Relaxed structures: V2O5

In V2O5, one V atom in 8 was replaced by P, Rh or Re. All runs used one cell of 28 atoms, in which the atoms and the lattice relaxed.

V2O5 (Pmmn), relaxed in vdW-DF3-opt2 (Quantum ESPRESSO):
{"group": "Pmmn", "origin": 2, "cell": {"a": 3.544, "b": 11.645, "c": 4.244}, "sites": [["O", "2a", 0.25, 0.25, 0.0064], ["O", "4e", 0.25, 0.1036, 0.4852], ["O", "4e", 0.25, 0.5684, 0.9966], ["V", "4e", 0.25, 0.1021, 0.1106]]}

V2O5 (Pmmn), relaxed in HSEsol (our DFT code):
{"group": "Pmmn", "origin": 2, "cell": {"a": 3.523, "b": 11.31, "c": 4.448}, "sites": [["O", "2a", 0.25, 0.25, 0.0031], ["O", "4e", 0.25, 0.1037, 0.46], ["O", "4e", 0.25, 0.5684, 0.9918], ["V", "4e", 0.25, 0.1008, 0.1123]]}

P substituting for V in V2O5 (Pmmn), 1 in 8, relaxed in r2SCAN (our DFT code):
28
Lattice="-3.3952 -0.0097 -4.2868 3.3952 -0.0097 -4.2868 0 -11.8882 -0.0274" pbc="T T T"
O 1.698 -7.723 -6.418
O -0.223 -10.142 -6.279
O -0.097 -1.728 -6.324
V -0.057 -10.188 -4.715
V -0.003 -1.711 -4.749
O 1.698 -5.929 -4.539
O 1.698 -9.54 -4.398
O -0.051 -3.826 -4.38
O 0.264 -0.025 -4.353
O 3.131 -0.025 -4.353
O -3.023 -8.08 -4.283
O -0.372 -8.08 -4.283
O 1.698 -2.266 -4.304
O -1.698 -2.079 -4.156
O -1.698 -10.24 -4.055
V 1.698 -7.636 -4.128
O -1.698 -6.009 -4.045
V 1.698 -4.24 -3.943
V -1.698 -4.231 -3.77
P -1.698 -7.516 -3.599
O 1.698 -7.526 -2.574
O 1.698 -4.395 -2.376
O -1.698 -4.099 -2.204
O 0.223 -10.132 -1.992
O 0.097 -1.718 -2.037
V 0.003 -1.701 -0.462
V 0.057 -10.178 -0.428
O 0.051 -3.816 -0.093

P substituting for V in V2O5 (Pmmn), 1 in 8, relaxed in PBEsol (our DFT code):
28
Lattice="-3.3968 -0.0083 -4.2768 3.3968 -0.0083 -4.2768 0 -11.8685 -0.0235" pbc="T T T"
O 1.698 -7.716 -6.389
O -0.218 -10.123 -6.267
O -0.088 -1.729 -6.315
V -0.054 -10.167 -4.697
V -0.002 -1.715 -4.734
O 1.698 -5.916 -4.53
O 1.698 -9.529 -4.382
O -0.045 -3.812 -4.367
O -3.034 -8.062 -4.278
O -0.362 -8.062 -4.278
O 1.698 -2.256 -4.285
O 0.25 -0.026 -4.341
O 3.147 -0.026 -4.341
O -1.698 -2.097 -4.153
V 1.698 -7.624 -4.123
O -1.698 -10.201 -4.044
O -1.698 -5.99 -4.033
V 1.698 -4.231 -3.932
V -1.698 -4.213 -3.763
P -1.698 -7.505 -3.587
O 1.698 -7.506 -2.564
O 1.698 -4.393 -2.361
O -1.698 -4.086 -2.191
O 0.218 -10.115 -1.99
O 0.088 -1.721 -2.038
V 0.002 -1.707 -0.457
V 0.054 -10.158 -0.42
O 0.045 -3.803 -0.09

P substituting for V in V2O5 (Pmmn), 1 in 8, relaxed in vdW-DF3-opt2 (Quantum ESPRESSO):
28
Lattice="-3.408 -0.0077 -4.2148 3.408 -0.0077 -4.2148 0 -11.9456 -0.0214" pbc="T T T"
O 1.704 -7.753 -6.278
O -0.087 -1.735 -6.255
O -0.222 -10.188 -6.205
V -0.001 -1.718 -4.664
V -0.052 -10.236 -4.625
O 1.704 -5.95 -4.442
O 1.704 -9.586 -4.32
O -0.042 -3.833 -4.303
O 0.265 -0.023 -4.276
O 3.143 -0.023 -4.276
O -3.044 -8.119 -4.219
O -0.364 -8.119 -4.219
O 1.704 -2.272 -4.223
V 1.704 -7.673 -4.055
O -1.704 -2.103 -4.095
O -1.704 -10.277 -3.972
O -1.704 -6.038 -4.003
V 1.704 -4.256 -3.857
V -1.704 -4.255 -3.726
P -1.704 -7.551 -3.541
O 1.704 -7.565 -2.484
O 1.704 -4.405 -2.272
O -1.704 -4.132 -2.146
O 0.222 -10.18 -1.99
O 0.087 -1.727 -2.04
V 0.052 -10.228 -0.41
V 0.001 -1.71 -0.449
O 0.042 -3.826 -0.088

P substituting for V in V2O5 (Pmmn), 1 in 8, relaxed in r2SCAN+D3(BJ) (our DFT code):
28
Lattice="-3.3929 -0.0086 -4.2211 3.3929 -0.0086 -4.2211 0 -11.875 -0.0239" pbc="T T T"
O 1.696 -7.703 -6.298
O -0.084 -1.726 -6.253
O -0.224 -10.127 -6.208
V 0 -1.706 -4.677
V -0.055 -10.176 -4.643
O 1.696 -5.916 -4.447
O 1.696 -9.528 -4.333
O -0.043 -3.817 -4.31
O 0.27 -0.023 -4.287
O 3.123 -0.023 -4.287
O -3.022 -8.074 -4.215
O -0.37 -8.074 -4.215
O 1.696 -2.26 -4.227
V 1.696 -7.628 -4.058
O -1.696 -2.079 -4.106
O -1.696 -10.234 -3.985
O -1.696 -6.006 -4.002
V 1.696 -4.231 -3.857
V -1.696 -4.229 -3.728
P -1.696 -7.506 -3.544
O 1.696 -7.526 -2.503
O 1.696 -4.38 -2.288
O -1.696 -4.102 -2.164
O 0.224 -10.118 -1.986
O 0.084 -1.717 -2.032
V 0 -1.698 -0.456
V 0.055 -10.167 -0.421
O 0.043 -3.808 -0.088

P substituting for V in V2O5 (Pmmn), 1 in 8, relaxed in HSE06 (our DFT code):
28
Lattice="-3.3825 -0.0211 -4.5416 3.3825 -0.0211 -4.5416 0 -11.7462 -0.0609" pbc="T T T"
O -0.221 -10.038 -6.565
O -0.119 -1.704 -6.592
V -0.065 -10.074 -5.026
V -0.01 -1.71 -5.043
O 1.691 -5.894 -4.823
O 1.691 -9.43 -4.681
O -0.053 -3.8 -4.657
O 1.691 -2.259 -4.594
O 0.255 -0.046 -4.609
O 3.127 -0.046 -4.609
O -3.021 -7.996 -4.536
O -0.362 -7.996 -4.536
O -1.691 -10.137 -4.357
O -1.691 -2.064 -4.405
V 1.691 -7.559 -4.333
O -1.691 -5.935 -4.325
V 1.691 -4.205 -4.213
V -1.691 -4.176 -4.006
P -1.691 -7.43 -3.843
O 1.691 -7.438 -2.805
O 1.691 -4.355 -2.672
O -1.691 -4.074 -2.459
O -1.691 -7.601 -2.383
O 0.119 -1.683 -2.051
O 0.221 -10.017 -2.024
V 0.065 -10.052 -0.484
V 0.01 -1.689 -0.501
O 0.053 -3.779 -0.116

Rh substituting for V in V2O5 (Pmmn), 1 in 8, spin-polarized, relaxed in r2SCAN (our DFT code):
28
Lattice="-3.5579 -0.0154 -4.2324 3.5579 -0.0154 -4.2324 0 -11.7528 -0.039" pbc="T T T"
O 0.17 -10.071 -6.27
O -1.779 -7.644 -6.284
O 0.003 -1.74 -6.272
V 0.071 -10.089 -4.694
V -0.011 -1.77 -4.698
O -1.779 -9.637 -4.364
O 0.16 -8.034 -4.322
O 3.397 -8.034 -4.322
O -1.779 -5.751 -4.305
O -1.779 -2.148 -4.257
Rh -1.779 -7.682 -4.164
O 0.026 -3.715 -4.216
O 3.532 -3.715 -4.216
O 1.779 -2.102 -4.244
O -3.487 -0.035 -4.249
O -0.071 -0.035 -4.249
O 1.779 -9.784 -4.107
O 1.779 -5.88 -4.074
V -1.779 -4.153 -3.763
V 1.779 -4.073 -3.76
V 1.779 -7.554 -3.683
O -1.779 -7.651 -2.434
O -1.779 -4.221 -2.177
O 1.779 -4.045 -2.19
O -0.17 -10.055 -2.037
O -0.003 -1.724 -2.039
V -0.071 -10.073 -0.461
V 0.011 -1.755 -0.465

Rh substituting for V in V2O5 (Pmmn), 1 in 8, spin-polarized, relaxed in PBEsol (our DFT code):
28
Lattice="-3.5623 -0.016 -4.1843 3.5623 -0.016 -4.1843 0 -11.7283 -0.0405" pbc="T T T"
O -0.02 -3.728 -8.351
O 0.156 -10.041 -6.226
O -1.781 -7.617 -6.195
O -0.009 -1.743 -6.22
V 0.067 -10.059 -4.643
V -0.012 -1.773 -4.639
O -1.781 -9.618 -4.319
O 0.147 -8.016 -4.269
O 3.416 -8.016 -4.269
O -1.781 -5.749 -4.218
O 0.02 -3.712 -4.166
O -1.781 -2.138 -4.203
O 1.781 -2.108 -4.21
O -3.508 -0.032 -4.207
O -0.054 -0.032 -4.207
O 1.781 -9.729 -4.079
Rh -1.781 -7.669 -4.111
O 1.781 -5.877 -4.045
V -1.781 -4.139 -3.711
V 1.781 -4.074 -3.736
V 1.781 -7.552 -3.65
O -1.781 -7.663 -2.373
O 1.781 -4.06 -2.159
O -1.781 -4.187 -2.119
O -0.156 -10.025 -2.042
O 0.009 -1.727 -2.036
V -0.067 -10.043 -0.459
V 0.012 -1.757 -0.455

Rh substituting for V in V2O5 (Pmmn), 1 in 8, spin-polarized, relaxed in r2SCAN+D3(BJ) (our DFT code):
28
Lattice="-3.5538 -0.0157 -4.1799 3.5538 -0.0157 -4.1799 0 -11.7421 -0.0395" pbc="T T T"
O 0.168 -10.058 -6.214
O -1.777 -7.626 -6.198
O 0 -1.741 -6.214
V 0.07 -10.08 -4.637
V -0.012 -1.769 -4.64
O -1.777 -9.63 -4.311
O 0.156 -8.028 -4.267
O 3.397 -8.028 -4.267
O -1.777 -5.751 -4.23
O 0.022 -3.714 -4.167
O 3.531 -3.714 -4.167
O -1.777 -2.144 -4.201
O 1.777 -2.101 -4.194
O -3.481 -0.035 -4.198
O -0.073 -0.035 -4.198
O 1.777 -9.775 -4.057
Rh -1.777 -7.679 -4.097
O 1.777 -5.874 -4.044
V -1.777 -4.148 -3.71
V 1.777 -4.072 -3.723
V 1.777 -7.544 -3.648
O -1.777 -7.654 -2.366
O 1.777 -4.054 -2.153
O -1.777 -4.201 -2.124
O -0.168 -10.042 -2.034
O 0 -1.725 -2.035
V -0.07 -10.064 -0.457
V 0.012 -1.754 -0.46

Rh substituting for V in V2O5 (Pmmn), 1 in 8, spin-polarized, relaxed in HSE06 (our DFT code):
28
Lattice="-3.5357 -0.0168 -4.4315 3.5357 -0.0168 -4.4315 0 -11.6533 -0.0451" pbc="T T T"
O -1.768 -7.622 -6.654
O 0.213 -10.024 -6.452
O 0.043 -1.702 -6.449
V 0.081 -10.007 -4.905
V -0.006 -1.747 -4.9
O -1.768 -9.552 -4.594
O 0.18 -7.958 -4.551
O 3.356 -7.958 -4.551
O -1.768 -5.68 -4.645
Rh -1.768 -7.608 -4.463
O -1.768 -2.152 -4.476
O 0.045 -3.681 -4.406
O 3.491 -3.681 -4.406
O 1.768 -2.066 -4.395
O -3.448 -0.038 -4.415
O -0.088 -0.038 -4.415
O 1.768 -9.735 -4.271
O 1.768 -5.826 -4.186
V -1.768 -4.137 -3.995
V 1.768 -4.008 -3.886
V 1.768 -7.49 -3.838
O -1.768 -7.531 -2.757
O -1.768 -4.301 -2.442
O 1.768 -3.956 -2.341
O -0.213 -10.007 -2.02
O -0.043 -1.685 -2.017
V -0.081 -9.99 -0.474
V 0.006 -1.731 -0.469

Rh substituting for V in V2O5 (Pmmn), 1 in 8, spin-polarized, relaxed in HSEsol (our DFT code):
28
Lattice="-3.5381 -0.0138 -4.2325 3.5381 -0.0138 -4.2325 0 -11.5571 -0.0352" pbc="T T T"
O -0.025 -3.664 -8.435
O -1.769 -7.528 -6.297
O 0.176 -9.902 -6.241
O 0.002 -1.711 -6.241
V 0.07 -9.906 -4.692
V -0.01 -1.744 -4.693
O -1.769 -9.487 -4.375
O 0.151 -7.896 -4.316
O 3.387 -7.896 -4.316
O -1.769 -5.638 -4.316
O -1.769 -2.108 -4.26
O 1.769 -2.074 -4.251
Rh -1.769 -7.555 -4.192
O 0.025 -3.65 -4.202
O -3.492 -0.029 -4.238
O -0.046 -0.029 -4.238
O 1.769 -9.584 -4.107
O 1.769 -5.801 -4.066
V -1.769 -4.073 -3.756
V 1.769 -4.004 -3.762
V 1.769 -7.457 -3.675
O -1.769 -7.525 -2.487
O -1.769 -4.157 -2.194
O 1.769 -3.973 -2.219
O -0.176 -9.888 -2.008
O -0.002 -1.697 -2.008
V -0.07 -9.892 -0.459
V 0.01 -1.73 -0.46

Re substituting for V in V2O5 (Pmmn), 1 in 8, spin-polarized, relaxed in r2SCAN (our DFT code) (doubtful):
28
Lattice="-3.6056 -0.0173 -4.1958 3.6056 -0.0173 -4.1958 0 -11.6484 -0.0439" pbc="T T T"
O -0.003 -7.969 -8.409
O 0.09 -9.964 -6.251
O -0.003 -1.741 -6.262
O -1.803 -7.58 -6.22
V 0.053 -10.004 -4.669
V 0.015 -1.802 -4.689
O -1.803 -9.527 -4.304
O 1.803 -2.07 -4.265
O 1.803 -9.571 -4.174
O 0.003 -7.952 -4.213
O -1.803 -5.82 -4.201
O 0.017 -3.699 -4.238
O -1.803 -2.1 -4.24
O -3.576 -0.025 -4.226
O -0.03 -0.025 -4.226
O 1.803 -5.836 -4.11
Re -1.803 -7.576 -3.868
V 1.803 -4.125 -3.764
V -1.803 -4.016 -3.789
V 1.803 -7.583 -3.637
O -1.803 -7.568 -2.189
O -1.803 -4.107 -2.214
O 1.803 -4.078 -2.18
O -0.09 -9.947 -2.055
O 0.003 -1.724 -2.066
V -0.053 -9.987 -0.473
V -0.015 -1.784 -0.493
O -0.017 -3.681 -0.042

Re substituting for V in V2O5 (Pmmn), 1 in 8, spin-polarized, relaxed in PBEsol (our DFT code) (doubtful):
28
Lattice="-3.6063 -0.0249 -4.1429 3.6063 -0.0249 -4.1429 0 -11.5881 -0.0646" pbc="T T T"
O 0.073 -9.895 -6.218
O -1.803 -7.546 -6.159
O 0 -1.768 -6.214
V 0.052 -9.961 -4.626
V 0.011 -1.833 -4.634
O -1.803 -9.481 -4.255
O 0.028 -7.838 -4.167
O 3.579 -7.838 -4.167
O -1.803 -5.776 -4.154
O 0.013 -3.752 -4.178
O -1.803 -2.094 -4.182
O 1.803 -2.091 -4.198
O -0.001 -0.039 -4.207
O 1.803 -9.515 -4.146
O 1.803 -5.842 -4.047
Re -1.803 -7.551 -3.835
V 1.803 -4.075 -3.715
V -1.803 -4.002 -3.731
V 1.803 -7.547 -3.636
O -1.803 -7.503 -2.152
O -1.803 -4.111 -2.151
O -0.073 -9.87 -2.075
O 1.803 -4.062 -2.131
O 0 -1.743 -2.071
V -0.052 -9.936 -0.483
V -0.011 -1.808 -0.491
O 0.001 -0.014 -0.064
O -0.013 -3.727 -0.036

Re substituting for V in V2O5 (Pmmn), 1 in 8, spin-polarized, relaxed in r2SCAN+D3(BJ) (our DFT code):
28
Lattice="-3.6006 -0.0175 -4.1495 3.6006 -0.0175 -4.1495 0 -11.6378 -0.0438" pbc="T T T"
O -0.003 -7.958 -8.318
O 0.086 -9.952 -6.199
O -0.007 -1.741 -6.21
O -1.8 -7.566 -6.146
V 0.051 -9.996 -4.616
V 0.014 -1.802 -4.637
O -1.8 -9.52 -4.253
O 0.003 -7.941 -4.168
O 0.014 -3.7 -4.192
O -1.8 -2.096 -4.187
O 1.8 -2.071 -4.218
O -3.573 -0.026 -4.18
O -0.028 -0.026 -4.18
O 1.8 -9.562 -4.128
O -1.8 -5.813 -4.145
O 1.8 -5.832 -4.076
Re -1.8 -7.57 -3.821
V 1.8 -4.121 -3.727
V -1.8 -4.011 -3.741
V 1.8 -7.573 -3.61
O -1.8 -4.1 -2.165
O -1.8 -7.566 -2.141
O 1.8 -4.08 -2.144
O 0.007 -1.724 -2.061
O -0.086 -9.935 -2.049
V -0.051 -9.979 -0.467
V -0.014 -1.784 -0.488
O -0.014 -3.682 -0.042

Re substituting for V in V2O5 (Pmmn), 1 in 8, spin-polarized, relaxed in HSE06 (our DFT code):
28
Lattice="-3.5875 -0.0275 -4.4504 3.5875 -0.0275 -4.4504 0 -11.5636 -0.0752" pbc="T T T"
O -1.794 -7.561 -6.656
O 0.117 -9.939 -6.528
O -0.024 -1.718 -6.535
V 0.051 -9.959 -4.972
V 0.018 -1.813 -4.99
O -1.794 -9.465 -4.604
O 1.794 -2.011 -4.562
O -3.558 -7.916 -4.466
O -0.029 -7.916 -4.466
O -1.794 -5.826 -4.533
O 0.037 -3.667 -4.544
O -1.794 -2.053 -4.487
O -3.561 -0.027 -4.461
O -0.027 -0.027 -4.461
O 1.794 -9.501 -4.438
O 1.794 -5.818 -4.381
Re -1.794 -7.508 -4.141
V 1.794 -4.138 -4.064
V -1.794 -3.938 -3.975
V 1.794 -7.591 -3.797
O -1.794 -7.471 -2.48
O 1.794 -4.058 -2.508
O -1.794 -4.108 -2.42
O -0.117 -9.911 -2.078
O 0.024 -1.691 -2.084
V -0.051 -9.932 -0.521
V -0.018 -1.785 -0.54
O -0.037 -3.64 -0.094

Re substituting for V in V2O5 (Pmmn), 1 in 8, spin-polarized, relaxed in HSEsol (our DFT code):
28
Lattice="-3.5788 -0.0217 -4.1655 3.5788 -0.0217 -4.1655 0 -11.56 -0.0561" pbc="T T T"
O 0.02 -7.927 -8.344
O 0.087 -9.894 -6.19
O -0.023 -1.738 -6.208
O -1.789 -7.539 -6.149
V 0.018 -1.811 -4.663
V 0.043 -9.947 -4.632
O -1.789 -9.467 -4.279
O 1.789 -2.017 -4.265
O -0.02 -7.906 -4.178
O -1.789 -5.8 -4.18
O 0.034 -3.658 -4.235
O -1.789 -2.054 -4.199
O -0.023 -0.024 -4.194
O 1.789 -9.491 -4.148
O 1.789 -5.805 -4.102
Re -1.789 -7.502 -3.875
V 1.789 -4.131 -3.803
V -1.789 -3.937 -3.726
V 1.789 -7.58 -3.582
O -1.789 -7.511 -2.211
O -1.789 -4.072 -2.167
O 1.789 -4.049 -2.244
O -0.087 -9.872 -2.024
O 0.023 -1.716 -2.043
V -0.043 -9.925 -0.466
V -0.018 -1.789 -0.497
O -0.034 -3.636 -0.07
O 0.023 -0.002 -0.029
